Relaxed structures from a DFT study of Ga on C's site in C (Fd-3m)

They can include metastable forms, forms that only their symmetry keeps from distorting, and reference structures, such as a clean host or a free molecule. Many lattices were held, and may come from another functional.

A supercell with the defect (63 C and 1 Ga atoms, charge -1), relaxed in r2SCAN:
64
Lattice="0 0 7.1222 0 -7.1222 0 7.1222 0 0" pbc="T T T"
Ga 0.445 -6.677 0.445
C 4.006 -6.677 0.445
C 2.257 -4.866 0.421
C 0.445 -3.116 0.445
C 4.006 -3.116 0.445
C 5.756 -1.366 0.421
C 5.756 -4.866 0.469
C 2.257 -1.366 0.469
C 3.118 -5.789 1.333
C 1.333 -4.005 1.333
C 4.876 -3.986 1.329
C 3.137 -2.246 1.329
C 6.679 -2.227 1.333
C 4.895 -0.443 1.333
C 6.544 -5.654 1.469
C 1.469 -0.578 1.469
C 4 -4.896 2.226
C 2.226 -3.122 2.226
C 5.786 -3.11 2.226
C 4.012 -1.336 2.226
C 2.257 -6.701 2.257
C 5.756 -6.653 2.257
C 0.421 -4.866 2.257
C 0.469 -1.366 2.257
C 1.333 -5.789 3.117
C 4.876 -5.793 3.137
C 3.113 -4.009 3.113
C 6.683 -3.986 3.137
C 1.329 -2.246 3.137
C 4.899 -2.223 3.113
C 3.137 -0.439 3.137
C 6.679 -0.443 3.118
C 0.445 -6.677 4.006
C 4.006 -6.677 4.006
C 2.226 -4.896 4
C 5.786 -4.896 4.012
C 0.445 -3.116 4.006
C 4.006 -3.116 4.006
C 2.226 -1.336 4.012
C 5.786 -1.336 4
C 3.137 -5.793 4.876
C 6.679 -5.789 4.895
C 1.329 -3.986 4.876
C 4.899 -4.009 4.899
C 3.113 -2.223 4.899
C 6.683 -2.246 4.876
C 1.333 -0.443 4.895
C 4.876 -0.439 4.876
C 2.257 -6.653 5.756
C 5.756 -6.701 5.756
C 0.469 -4.866 5.756
C 4.012 -4.896 5.786
C 2.226 -3.11 5.786
C 5.786 -3.122 5.786
C 0.421 -1.366 5.756
C 4 -1.336 5.786
C 1.469 -5.654 6.544
C 6.544 -0.578 6.544
C 4.895 -5.789 6.679
C 3.137 -3.986 6.683
C 6.679 -4.005 6.679
C 1.333 -2.227 6.679
C 4.876 -2.246 6.683
C 3.118 -0.443 6.679

A supercell with the defect (215 C and 1 Ga atoms, charge -1), relaxed in r2SCAN:
216
Lattice="0 0 10.6834 0 -10.6834 0 10.6834 0 0" pbc="T T T"
Ga 0.445 -10.238 0.445
C 4.01 -10.238 0.445
C 7.563 -10.238 0.445
C 5.787 -8.456 0.445
C 2.263 -8.421 0.42
C 0.445 -6.673 0.445
C 4.022 -6.661 0.442
C 7.552 -6.661 0.448
C 2.228 -4.897 0.445
C 5.787 -4.897 0.445
C 9.346 -4.897 0.445
C 0.445 -3.12 0.445
C 4.022 -3.132 0.448
C 7.552 -3.132 0.442
C 9.311 -1.372 0.42
C 5.787 -1.337 0.445
C 9.312 -8.421 0.47
C 2.262 -1.372 0.47
C 3.122 -9.349 1.334
C 6.674 -9.346 1.337
C 1.334 -7.561 1.334
C 4.899 -7.564 1.336
C 8.427 -7.537 1.334
C 3.119 -5.784 1.336
C 6.67 -5.78 1.335
C 10.236 -5.783 1.337
C 1.337 -4.009 1.337
C 4.904 -4.013 1.335
C 8.454 -4.009 1.336
C 3.147 -2.256 1.334
C 6.674 -2.229 1.336
C 10.24 -2.232 1.334
C 4.9 -0.447 1.337
C 8.451 -0.444 1.334
C 10.1 -9.21 1.473
C 1.473 -0.583 1.473
C 5.787 -10.238 2.227
C 4.007 -8.459 2.225
C 7.555 -8.452 2.232
C 2.225 -6.676 2.225
C 5.785 -6.675 2.228
C 9.342 -6.665 2.232
C 0.445 -4.897 2.227
C 4.009 -4.899 2.228
C 7.565 -4.895 2.228
C 2.232 -3.128 2.232
C 5.789 -3.119 2.228
C 9.349 -3.117 2.225
C 4.019 -1.342 2.232
C 7.566 -1.335 2.225
C 2.263 -10.263 2.262
C 9.312 -10.214 2.262
C 0.421 -8.421 2.262
C 0.47 -1.372 2.262
C 1.334 -9.35 3.122
C 4.899 -9.348 3.12
C 8.427 -9.35 3.147
C 3.115 -7.569 3.115
C 6.672 -7.564 3.119
C 10.24 -7.537 3.147
C 1.336 -5.784 3.12
C 4.896 -5.787 3.117
C 8.454 -5.782 3.119
C 3.119 -4.011 3.119
C 6.678 -4.006 3.117
C 10.238 -4.009 3.12
C 1.334 -2.256 3.147
C 4.902 -2.229 3.119
C 8.459 -2.224 3.115
C 3.147 -0.443 3.147
C 6.675 -0.445 3.12
C 10.24 -0.444 3.122
C 0.445 -10.238 4.01
C 4.022 -10.241 4.022
C 7.552 -10.235 4.022
C 2.225 -8.459 4.007
C 5.785 -8.456 4.009
C 9.342 -8.452 4.018
C 0.442 -6.661 4.022
C 4.006 -6.678 4.006
C 7.566 -6.675 4.008
C 2.228 -4.899 4.009
C 5.787 -4.897 4.007
C 9.346 -4.895 4.009
C 0.448 -3.132 4.022
C 4.008 -3.118 4.008
C 7.568 -3.116 4.006
C 2.232 -1.342 4.018
C 5.789 -1.338 4.009
C 9.349 -1.335 4.007
C 3.119 -9.348 4.899
C 6.67 -9.348 4.904
C 10.236 -9.346 4.9
C 1.336 -7.564 4.899
C 4.896 -7.566 4.896
C 8.454 -7.564 4.902
C 3.117 -5.787 4.896
C 6.676 -5.786 4.897
C 10.238 -5.78 4.904
C 1.335 -4.013 4.904
C 4.897 -4.007 4.897
C 8.457 -4.006 4.896
C 3.119 -2.229 4.902
C 6.678 -2.227 4.896
C 10.238 -2.229 4.899
C 1.337 -0.447 4.9
C 4.904 -0.445 4.904
C 8.454 -0.445 4.899
C 2.228 -10.238 5.787
C 5.787 -10.238 5.787
C 9.346 -10.238 5.787
C 0.445 -8.456 5.787
C 4.009 -8.456 5.785
C 7.565 -8.456 5.788
C 2.228 -6.675 5.785
C 5.787 -6.676 5.787
C 9.346 -6.675 5.788
C 0.445 -4.897 5.787
C 4.007 -4.897 5.787
C 7.567 -4.897 5.787
C 2.228 -3.119 5.789
C 5.787 -3.117 5.787
C 9.346 -3.119 5.785
C 0.445 -1.337 5.787
C 4.009 -1.337 5.789
C 7.565 -1.338 5.785
C 1.337 -9.346 6.674
C 4.904 -9.348 6.67
C 8.454 -9.348 6.675
C 3.119 -7.564 6.672
C 6.678 -7.566 6.678
C 10.238 -7.564 6.675
C 1.335 -5.78 6.67
C 4.897 -5.786 6.676
C 8.457 -5.787 6.678
C 3.117 -4.005 6.678
C 6.676 -4.007 6.676
C 10.238 -4.013 6.67
C 1.336 -2.229 6.675
C 4.896 -2.226 6.678
C 8.454 -2.229 6.672
C 3.119 -0.445 6.675
C 6.67 -0.445 6.67
C 10.236 -0.447 6.674
C 0.445 -10.238 7.563
C 4.022 -10.235 7.552
C 7.552 -10.241 7.551
C 2.232 -8.451 7.555
C 5.789 -8.456 7.565
C 9.349 -8.459 7.566
C 0.448 -6.661 7.551
C 4.008 -6.675 7.565
C 7.568 -6.678 7.568
C 2.228 -4.895 7.565
C 5.787 -4.897 7.567
C 9.346 -4.899 7.565
C 0.442 -3.132 7.552
C 4.006 -3.115 7.568
C 7.565 -3.118 7.565
C 2.225 -1.335 7.566
C 5.785 -1.337 7.565
C 9.342 -1.342 7.555
C 3.147 -9.35 8.427
C 1.334 -7.536 8.427
C 10.24 -2.256 8.427
C 8.427 -0.443 8.427
C 6.674 -9.348 8.454
C 10.24 -9.349 8.451
C 4.902 -7.564 8.454
C 8.459 -7.569 8.459
C 3.119 -5.781 8.454
C 6.678 -5.787 8.457
C 10.238 -5.784 8.454
C 1.336 -4.009 8.454
C 4.896 -4.005 8.457
C 8.454 -4.011 8.454
C 3.114 -2.224 8.459
C 6.672 -2.229 8.454
C 1.334 -0.443 8.452
C 4.899 -0.445 8.454
C 9.311 -10.263 9.311
C 2.262 -10.214 9.311
C 5.787 -10.238 9.346
C 4.019 -8.451 9.342
C 7.566 -8.459 9.349
C 0.47 -8.421 9.311
C 2.232 -6.665 9.342
C 5.789 -6.675 9.346
C 9.349 -6.676 9.349
C 0.445 -4.897 9.346
C 4.009 -4.895 9.346
C 7.565 -4.899 9.346
C 2.225 -3.117 9.349
C 5.785 -3.119 9.346
C 9.342 -3.128 9.342
C 0.421 -1.372 9.311
C 4.007 -1.335 9.349
C 7.555 -1.342 9.342
C 1.473 -9.21 10.101
C 10.1 -0.583 10.101
C 4.9 -9.346 10.236
C 8.451 -9.35 10.24
C 6.675 -7.564 10.238
C 10.24 -7.561 10.24
C 3.147 -7.536 10.24
C 1.337 -5.783 10.236
C 4.904 -5.78 10.239
C 8.454 -5.784 10.238
C 3.119 -4.009 10.238
C 6.67 -4.013 10.239
C 10.236 -4.009 10.236
C 8.427 -2.256 10.24
C 1.334 -2.232 10.24
C 4.899 -2.229 10.238
C 3.122 -0.443 10.24
C 6.674 -0.447 10.236

A supercell with the defect (63 C and 1 Ga atoms, charge -1), relaxed in HSE06 with r2SCAN's correction to the forces for the k-mesh:
64
Lattice="0 0 7.0868 0 -7.0868 0 7.0868 0 0" pbc="T T T"
Ga 0.444 -6.645 0.442
C 3.987 -6.645 0.442
C 2.247 -4.841 0.42
C 0.444 -3.101 0.442
C 3.987 -3.101 0.442
C 5.727 -1.361 0.42
C 5.727 -4.841 0.464
C 2.247 -1.361 0.464
C 3.101 -5.759 1.328
C 1.326 -3.984 1.328
C 4.85 -3.965 1.324
C 3.12 -2.235 1.324
C 6.645 -2.215 1.328
C 4.87 -0.44 1.328
C 6.508 -5.622 1.465
C 1.463 -0.577 1.465
C 2.247 -6.667 2.246
C 5.727 -6.623 2.246
C 3.982 -4.872 2.215
C 0.422 -4.841 2.246
C 2.216 -3.107 2.215
C 5.758 -3.096 2.215
C 0.466 -1.361 2.245
C 3.993 -1.33 2.215
C 1.326 -5.759 3.103
C 4.85 -5.763 3.122
C 3.097 -3.988 3.099
C 6.649 -3.965 3.122
C 1.322 -2.235 3.122
C 4.874 -2.211 3.099
C 3.12 -0.436 3.122
C 6.645 -0.44 3.103
C 0.444 -6.645 3.985
C 3.987 -6.645 3.986
C 2.216 -4.872 3.98
C 5.758 -4.872 3.991
C 0.444 -3.101 3.986
C 3.987 -3.101 3.985
C 2.216 -1.33 3.991
C 5.758 -1.33 3.98
C 3.12 -5.763 4.852
C 6.645 -5.759 4.872
C 1.322 -3.965 4.852
C 4.874 -3.988 4.875
C 3.097 -2.211 4.875
C 6.649 -2.235 4.852
C 1.326 -0.44 4.872
C 4.85 -0.436 4.852
C 5.727 -6.667 5.725
C 2.247 -6.623 5.725
C 0.466 -4.841 5.725
C 0.422 -1.361 5.725
C 3.993 -4.872 5.756
C 2.216 -3.096 5.756
C 5.758 -3.107 5.756
C 3.982 -1.33 5.756
C 1.463 -5.622 6.509
C 6.508 -0.577 6.509
C 4.87 -5.759 6.646
C 6.645 -3.984 6.646
C 1.326 -2.215 6.646
C 3.101 -0.44 6.646
C 3.12 -3.965 6.65
C 4.85 -2.235 6.65

A supercell with the defect (63 C and 1 Ga atoms, charge -1), relaxed in PBEsol with r2SCAN's correction to the forces for the k-mesh:
64
Lattice="0 0 7.1099 0 -7.1099 0 7.1099 0 0" pbc="T T T"
Ga 0.445 -6.666 0.444
C 4 -6.666 0.443
C 2.254 -4.858 0.421
C 0.445 -3.111 0.443
C 4 -3.111 0.444
C 5.746 -1.365 0.421
C 5.746 -4.858 0.465
C 2.254 -1.365 0.466
C 3.111 -5.778 1.332
C 1.331 -3.997 1.332
C 4.866 -3.978 1.328
C 3.131 -2.242 1.329
C 6.666 -2.222 1.332
C 4.886 -0.442 1.332
C 6.529 -5.641 1.469
C 1.468 -0.579 1.469
C 3.995 -4.888 2.222
C 2.223 -3.117 2.222
C 5.777 -3.106 2.222
C 4.006 -1.335 2.222
C 2.254 -6.689 2.252
C 5.746 -6.645 2.252
C 0.423 -4.858 2.252
C 0.467 -1.365 2.252
C 1.331 -5.778 3.113
C 4.866 -5.781 3.132
C 3.107 -4.001 3.109
C 6.67 -3.978 3.132
C 1.327 -2.242 3.132
C 4.89 -2.219 3.109
C 3.131 -0.438 3.132
C 6.666 -0.442 3.113
C 0.445 -6.666 3.998
C 4 -6.666 3.999
C 2.223 -4.888 3.993
C 5.777 -4.888 4.004
C 0.445 -3.111 3.999
C 4 -3.111 3.998
C 2.223 -1.335 4.004
C 5.777 -1.335 3.993
C 3.131 -5.781 4.868
C 6.666 -5.778 4.888
C 1.327 -3.978 4.868
C 4.89 -4.001 4.891
C 3.107 -2.219 4.891
C 6.67 -2.242 4.868
C 1.331 -0.442 4.888
C 4.866 -0.438 4.868
C 5.746 -6.689 5.745
C 2.254 -6.644 5.745
C 0.467 -4.858 5.745
C 0.423 -1.365 5.745
C 4.006 -4.888 5.775
C 2.223 -3.106 5.775
C 5.777 -3.117 5.775
C 3.995 -1.335 5.775
C 1.468 -5.641 6.531
C 6.529 -0.579 6.531
C 4.886 -5.778 6.668
C 3.131 -3.978 6.672
C 6.666 -3.997 6.668
C 1.331 -2.222 6.668
C 4.866 -2.242 6.672
C 3.111 -0.442 6.668
